Monoclinic ZrTiNb2N4 from first principles

The starting structure is that of NbN (Fm-3m), with 1/4 of the Nb replaced by Ti and 1/4 of the Nb replaced by Zr in one ordered arrangement.

Structure relaxed by PBE in the program Quantum ESPRESSO. Relaxed separately: the machine-learned potential PET-MAD-S 1.6.

Computing times, on virtual CPUs of a shared server
Method | k-points | One run
PBE (Quantum ESPRESSO) | 13×13×7 | 5.1 min on 8 CPUs
PET-MAD-S 1.6 | n/a | under 1 s on 1 CPU
One run is the wall time to compute the 8-atom cell from scratch, at fixed geometry with those k-points, plus any analysis of its bands, orbitals and charges, which differs between methods.

The density of states is a broadened average over interpolated bands, and can be 20% or more from the value at the Fermi level itself.

Method | Formation energy (eV/atom) | Volume per atom (Å³) | Bulk modulus (GPa) | Density of states at E_F (states/eV per atom)
PBE | −1.387 | 10.87 | n/a | 0.35
PET-MAD-S 1.6 | −1.573 | 10.86 | 243 | n/a

It has no band gap in PBE, and the states at the Fermi level are mainly Nb d and Ti d.

At 0 K, PET-MAD-S 1.6 finds it unstable, with imaginary vibration in a supercell of 64 atoms (down to 87i cm⁻¹).

The crystal is monoclinic (C2/m). Its primitive cell in POSCAR format:
ZrTiNb2N4
1.0
5.199 -1.5636 0.0383
5.199 1.5636 0.0383
-0.9059 0 5.3425
N Ti Zr Nb
4 1 1 2
Direct
0.385 0.385 0.1244
0.8703 0.8703 0.6306
0.615 0.615 0.8756
0.1297 0.1297 0.3694
0 0 0
0.5 0.5 0.5
0.7488 0.7488 0.2234
0.2512 0.2512 0.7766